Relaxed structures: NaBi

The outermost plane of Na on both faces of a (110) film of NaBi was replaced by Li, K or Cd. The film has 12 atoms in its cell. They relaxed, at the in-plane lattice that an earlier step gave it.

A (110) film of NaBi, about 14 Å thick ({100} on the underlying cubic axes), relaxed in PBEsol (VASP):
12
Lattice="4.8091 0 0 0 4.8056 0 0 0 25.0205" pbc="T T F"
Na 2.405 0 6.258
Bi 0 2.403 6.685
Bi 0 0 8.745
Na 2.405 2.403 8.914
Na 2.405 0 11.261
Bi 0 2.403 11.441
Bi 0 0 13.579
Na 2.405 2.403 13.76
Na 2.405 0 16.106
Bi 0 2.403 16.275
Bi 0 0 18.335
Na 2.405 2.403 18.762

A (110) film of NaBi, about 14 Å thick ({100} on the underlying cubic axes), with Li for the outermost Na, relaxed in PBEsol (VASP):
12
Lattice="4.8091 0 0 0 4.8056 0 0 0 25.4919" pbc="T T F"
Bi 0 2.403 6.857
Li 2.405 0 6.993
Bi 0 0 8.91
Na 2.405 2.403 9.172
Na 2.405 0 11.501
Bi 0 2.403 11.681
Bi 0 0 13.811
Na 2.405 2.403 13.99
Na 2.405 0 16.32
Bi 0 2.403 16.581
Li 2.405 2.403 18.499
Bi 0 0 18.635

A (110) film of NaBi, about 14 Å thick ({100} on the underlying cubic axes), with K for the outermost Na, relaxed in PBEsol (VASP):
12
Lattice="4.8091 0 0 0 4.8056 0 0 0 25.4919" pbc="T T F"
K 2.405 0 6.024
Bi 0 2.403 7.009
Bi 0 0 9.013
Na 2.405 2.403 9.153
Na 2.405 0 11.502
Bi 0 2.403 11.673
Bi 0 0 13.819
Na 2.405 2.403 13.99
Na 2.405 0 16.339
Bi 0 2.403 16.479
Bi 0 0 18.483
K 2.405 2.403 19.468

A (110) film of NaBi, about 14 Å thick ({100} on the underlying cubic axes), with Cd for the outermost Na, relaxed in PBEsol (VASP):
12
Lattice="4.8091 0 0 0 4.8056 0 0 0 25.4919" pbc="T T F"
Cd 2.405 0 6.721
Bi 0 2.403 6.822
Bi 0 0 9.081
Na 2.405 2.403 9.143
Na 2.405 0 11.535
Bi 0 2.403 11.619
Bi 0 0 13.873
Na 2.405 2.403 13.957
Na 2.405 0 16.349
Bi 0 2.403 16.411
Bi 0 0 18.67
Cd 2.405 2.403 18.771
